Relaxed structures from a DFT study of interstitial Ru in ZrO2 (P21/c)

They can include metastable forms and reference structures, such as a clean host or a free molecule. Learned potentials proposed many of the starting structures, and made any amorphous part.

A periodic cell (O48RuZr24), relaxed in DD-RSH-CAM:
73
Lattice="6.0144 -5.2253 -5.2696 6.0144 5.2253 -5.2696 3.4302 0 10.5104" pbc="T T T"
O 8.529 0.892 -7.094
Zr 10.224 -0.226 -6.763
Zr 7.347 2.398 -6.368
Zr 7.326 -2.837 -6.328
O 9.057 -1.743 -6.046
O 10.951 1.276 -5.384
O 6.234 -1.265 -5.179
O 11.391 -1.256 -5.142
O 6.086 3.888 -5.115
O 8.149 1.753 -4.501
O 7.988 -3.336 -4.344
Zr 9.836 -2.41 -4.181
Zr 9.894 2.836 -4.2
Zr 6.997 0.221 -3.802
Zr 6.75 -5.075 -3.672
Zr 12.091 0.213 -3.749
O 8.703 -0.845 -3.462
O 5.425 1.324 -2.826
O 10.545 1.355 -2.782
O 5.28 -3.869 -2.717
O 5.907 -1.379 -2.577
O 10.963 -1.354 -2.521
O 5.76 3.866 -2.478
O 7.712 0.892 -1.879
O 12.846 0.894 -1.864
O 2.645 0.968 -1.873
O 7.655 -4.383 -1.832
Zr 4.44 -0.195 -1.663
Zr 9.412 -0.225 -1.548
Zr 14.533 -0.233 -1.534
Zr 6.524 -2.853 -1.114
Zr 6.565 2.404 -1.119
O 3.095 -1.706 -0.823
O 8.24 -1.742 -0.822
O 8.248 3.517 -0.797
O 5.101 1.292 -0.182
O 10.1 1.266 -0.161
O 5.465 -1.297 0.074
O 10.532 -1.275 0.12
Ru 2.637 0.138 0.053
O 7.277 -3.523 0.777
O 7.326 1.716 0.774
O 12.396 1.721 0.766
Zr 8.982 -2.403 1.088
Zr 8.993 2.835 1.094
Zr 6.096 0.225 1.488
Zr 11.218 0.217 1.505
O 7.782 -0.904 1.809
O 12.909 -0.909 1.842
O 7.787 4.318 1.842
O 2.574 -0.92 1.86
O 9.686 -3.912 2.508
O 4.51 1.336 2.484
O 9.673 1.346 2.474
O 10.088 -1.362 2.739
O 4.935 -1.33 2.722
O 10.114 3.886 2.76
O 6.836 0.902 3.374
Zr 3.389 -0.206 3.726
Zr 8.537 -0.227 3.7
Zr 5.639 -2.836 4.14
Zr 5.622 2.379 4.129
O 7.333 -1.709 4.447
O 7.281 3.507 4.457
O 9.121 -3.945 5.141
O 4.061 1.264 5.123
O 9.249 1.253 5.083
O 4.538 -1.264 5.385
O 6.385 1.665 6.006
Zr 8.111 -2.409 6.323
Zr 8.044 2.806 6.345
Zr 5.206 0.2 6.783
O 6.943 -0.897 7.082

A periodic cell (O48RuZr24, charge -1, net moment 1 μB), relaxed in DD-RSH-CAM:
73
Lattice="6.0144 -5.2253 -5.2696 6.0144 5.2253 -5.2696 3.4302 0 10.5104" pbc="T T T"
O 8.557 0.881 -7.12
Zr 10.3 -0.283 -6.842
Zr 7.367 -2.871 -6.389
Zr 7.351 2.388 -6.378
O 9.131 -1.86 -6.194
O 10.927 1.272 -5.439
O 11.637 -1.395 -5.264
O 6.221 3.979 -5.193
O 6.212 -1.299 -5.143
O 8.126 -3.534 -4.545
Ru 9.369 0.318 -4.401
O 7.921 1.956 -4.38
Zr 9.902 -2.358 -4.27
Zr 12.04 0.137 -3.771
Zr 6.841 0.181 -3.706
O 8.462 -1.134 -3.326
O 5.381 -3.896 -2.79
O 5.322 1.331 -2.759
O 10.535 1.401 -2.771
O 5.848 3.854 -2.59
O 5.765 -1.361 -2.49
O 10.997 -1.368 -2.474
O 7.696 -4.313 -1.872
O 2.511 0.831 -1.861
O 7.698 0.822 -1.864
O 12.845 0.881 -1.884
Zr 9.401 -0.281 -1.55
Zr 14.54 -0.241 -1.585
Zr 4.238 -0.223 -1.53
Zr 6.533 2.369 -1.162
Zr 6.503 -2.855 -1.099
O 8.281 3.456 -0.863
O 3.061 -1.73 -0.792
O 8.183 -1.722 -0.749
O 4.973 1.238 -0.152
O 10.11 1.225 -0.155
O 5.381 -1.264 0.132
O 10.515 -1.31 0.123
O 7.314 1.657 0.735
O 7.254 -3.557 0.75
O 12.413 1.689 0.754
Zr 8.946 -2.42 1.095
Zr 3.803 -2.279 1.126
Zr 8.983 2.803 1.063
Zr 0.914 0.242 1.489
Zr 6.085 0.231 1.512
Zr 11.219 0.191 1.506
O 12.932 -0.918 1.787
O 2.652 -0.797 1.826
O 7.781 4.259 1.822
O 7.762 -0.943 1.853
O 9.658 -3.914 2.469
O 4.554 1.35 2.489
O 9.667 1.316 2.466
O 10.098 -1.364 2.743
O 10.106 3.852 2.73
O 4.949 -1.318 2.763
O 6.863 0.897 3.389
Zr 3.393 -0.205 3.723
Zr 8.543 -0.248 3.713
Zr 5.641 -2.855 4.14
Zr 5.646 2.364 4.147
O 7.33 -1.728 4.458
O 7.342 3.494 4.455
O 9.209 -3.962 5.092
O 9.205 1.246 5.083
O 4.079 1.25 5.115
O 4.534 -1.29 5.385
O 6.41 1.688 6.031
Zr 8.093 -2.417 6.336
Zr 8.127 2.827 6.319
Zr 5.216 0.196 6.765
O 6.913 -0.921 7.078

A periodic cell (O48RuZr24, charge -2), relaxed in DD-RSH-CAM:
73
Lattice="6.0144 -5.2253 -5.2696 6.0144 5.2253 -5.2696 3.4302 0 10.5104" pbc="T T T"
O 8.555 0.929 -7.192
Zr 10.219 -0.289 -6.804
Zr 7.37 -2.889 -6.398
Zr 7.358 2.389 -6.376
O 9.187 -1.995 -6.288
O 10.898 1.283 -5.398
O 11.637 -1.394 -5.249
O 6.214 -1.325 -5.159
O 6.219 3.97 -5.179
O 8.109 -3.529 -4.543
Ru 9.326 0.312 -4.412
O 7.935 1.961 -4.388
Zr 9.887 -2.344 -4.296
Zr 6.868 0.168 -3.743
Zr 12.011 0.152 -3.748
O 8.464 -1.131 -3.323
O 5.38 -3.89 -2.773
O 5.318 1.333 -2.763
O 10.64 1.481 -2.664
O 5.834 3.859 -2.578
O 5.768 -1.366 -2.49
O 11.019 -1.357 -2.472
O 7.697 -4.307 -1.87
O 7.705 0.847 -1.878
O 12.884 0.88 -1.865
O 2.486 0.772 -1.85
Zr 14.534 -0.25 -1.582
Zr 9.412 -0.245 -1.591
Zr 4.244 -0.235 -1.53
Zr 6.517 2.373 -1.168
Zr 6.498 -2.853 -1.09
O 8.279 3.459 -0.864
O 3.075 -1.742 -0.791
O 8.182 -1.714 -0.76
O 4.978 1.222 -0.154
O 10.104 1.233 -0.128
O 5.391 -1.275 0.136
O 10.521 -1.315 0.109
O 7.254 -3.553 0.747
O 7.306 1.659 0.735
O 12.432 1.686 0.744
Zr 8.944 -2.409 1.077
Zr 3.815 -2.314 1.148
Zr 8.969 2.802 1.065
Zr 0.903 0.235 1.506
Zr 6.07 0.233 1.514
Zr 11.209 0.201 1.486
O 7.761 -0.939 1.848
O 12.915 -0.917 1.775
O 2.644 -0.807 1.829
O 7.777 4.263 1.821
O 9.663 -3.908 2.464
O 9.649 1.312 2.468
O 4.551 1.37 2.487
O 10.103 -1.359 2.736
O 10.106 3.842 2.729
O 4.953 -1.272 2.769
O 6.859 0.899 3.391
Zr 3.388 -0.202 3.717
Zr 8.549 -0.242 3.706
Zr 5.639 2.37 4.144
Zr 5.655 -2.83 4.166
O 7.345 -1.713 4.456
O 7.346 3.479 4.457
O 9.208 -3.977 5.1
O 4.076 1.249 5.112
O 9.207 1.241 5.079
O 4.531 -1.289 5.391
O 6.402 1.684 6.04
Zr 8.11 -2.423 6.342
Zr 8.12 2.829 6.339
Zr 5.215 0.19 6.768
O 6.918 -0.929 7.071

A periodic cell (O48RuZr24, charge +5, net moment 3 μB), relaxed in DD-RSH-CAM:
73
Lattice="6.0144 -5.2253 -5.2696 6.0144 5.2253 -5.2696 3.4302 0 10.5104" pbc="T T T"
O 8.487 0.882 -7.081
Zr 10.131 -0.268 -6.753
O 8.982 -1.798 -6.046
O 10.959 1.196 -5.352
O 6.739 4.293 -5.294
O 11.344 -1.385 -5.187
O 6.215 -1.203 -5.211
O 8.044 -3.596 -4.453
O 8.191 1.791 -4.517
Zr 9.987 2.655 -4.173
Zr 9.859 -2.384 -4.128
Zr 7.043 0.261 -3.81
Zr 12.114 0.154 -3.745
Zr 6.565 -4.931 -3.54
O 8.687 -0.89 -3.481
O 10.559 1.301 -2.758
O 5.192 -3.823 -2.658
O 5.4 1.322 -2.729
O 5.967 -1.41 -2.635
O 5.76 3.896 -2.564
O 10.991 -1.356 -2.518
O 7.665 -4.384 -1.909
O 7.704 0.879 -1.902
O 12.867 0.893 -1.888
Zr 4.594 -0.301 -1.753
O 2.425 0.778 -1.669
Zr 14.562 -0.162 -1.605
Zr 9.409 -0.231 -1.534
Zr 6.621 2.466 -1.173
Zr 6.556 -2.863 -1.054
O 8.233 3.511 -0.911
O 8.247 -1.751 -0.809
O 3.116 -1.636 -0.84
O 10.05 1.267 -0.155
O 5.478 -1.372 0.047
Ru 2.573 -0.004 -0.012
O 4.42 0.925 0.001
O 10.554 -1.274 0.102
O 7.079 1.708 0.671
O 7.307 -3.573 0.757
O 12.357 1.744 0.757
Zr 8.962 -2.381 1.078
Zr 8.942 2.785 1.063
Zr 11.196 0.223 1.482
O 2.719 -0.785 1.646
Zr 6.043 0.155 1.552
O 7.737 -0.9 1.836
O 12.9 -0.886 1.849
O 7.776 4.273 1.827
O 9.698 -3.878 2.5
O 9.613 1.349 2.466
O 4.488 1.357 2.547
O 4.892 -1.354 2.718
O 10.045 -1.308 2.706
O 10.102 3.861 2.67
O 6.814 0.945 3.39
Zr 8.489 -0.161 3.693
Zr 3.447 -0.146 3.747
Zr 5.628 -2.852 4.14
Zr 10.617 -2.662 4.121
Zr 10.745 2.377 4.076
Zr 5.648 2.433 4.154
O 7.283 -1.66 4.46
O 7.511 3.51 4.546
O 4.111 1.264 5.126
O 9.26 1.378 5.135
O 9.112 -3.861 5.17
O 4.465 -1.271 5.361
O 6.356 1.707 6.129
Zr 8.033 -2.37 6.271
Zr 7.969 2.753 6.391
Zr 5.128 0.139 6.74
O 6.925 -0.848 7.127

A periodic cell (O48RuZr24, charge -1, atomic moments summing to 0.9 μB), relaxed in r2SCAN:
73
Lattice="6.0144 -5.2253 -5.2696 6.0144 5.2253 -5.2696 3.4302 0 10.5104" pbc="T T T"
O 8.492 0.785 -7.087
Zr 10.259 -0.22 -6.796
Zr 7.343 -2.836 -6.376
Zr 7.36 2.36 -6.387
O 9.1 -1.775 -6.101
O 10.964 1.241 -5.405
O 11.426 -1.258 -5.159
O 6.252 -1.243 -5.213
O 6.239 3.922 -5.168
O 8.115 1.719 -4.517
O 7.89 -3.23 -4.33
Zr 9.828 -2.282 -4.149
Zr 6.924 0.239 -3.784
Zr 12.091 0.232 -3.759
O 8.702 -0.753 -3.49
O 5.359 1.33 -2.773
O 10.538 1.354 -2.761
O 5.291 -3.887 -2.741
O 5.884 -1.377 -2.61
O 10.997 -1.324 -2.528
O 5.777 3.856 -2.504
O 7.669 -4.442 -1.822
O 2.525 0.842 -1.808
O 7.673 0.872 -1.832
O 12.847 0.858 -1.834
Zr 4.305 -0.278 -1.581
Zr 14.567 -0.246 -1.556
Zr 9.418 -0.198 -1.549
Zr 6.53 -2.855 -1.17
Zr 6.495 2.378 -1.101
O 3.15 -1.901 -0.972
O 8.312 -1.809 -0.912
O 8.208 3.467 -0.774
O 4.892 1.286 -0.153
O 10.065 1.251 -0.13
O 5.635 -1.366 -0.004
O 10.575 -1.284 0.09
O 7.29 -3.527 0.773
O 7.231 1.708 0.8
O 12.396 1.733 0.808
Ru 3.318 0.326 0.868
Zr 3.894 -2.373 1.001
Zr 8.998 -2.426 1.061
Zr 8.957 2.805 1.098
Zr 6.031 0.145 1.498
Zr 11.22 0.195 1.495
Zr 0.811 0.171 1.562
O 7.81 -0.922 1.778
O 12.957 -0.875 1.762
O 7.79 4.326 1.813
O 2.43 -1.163 1.944
O 9.64 -3.907 2.49
O 9.632 1.318 2.49
O 4.484 1.39 2.512
O 10.136 -1.379 2.707
O 10.131 3.86 2.722
O 5.006 -1.371 2.767
O 6.804 0.843 3.428
Zr 3.393 -0.282 3.716
Zr 8.541 -0.237 3.687
Zr 5.635 -2.855 4.147
Zr 5.63 2.375 4.14
O 7.371 -1.77 4.408
O 7.355 3.457 4.415
O 9.178 -3.984 5.105
O 4.066 1.221 5.135
O 9.18 1.26 5.111
O 4.534 -1.306 5.371
O 6.366 1.735 6.068
Zr 8.139 -2.401 6.318
Zr 8.103 2.804 6.34
Zr 5.196 0.19 6.773
O 6.947 -0.875 7.01
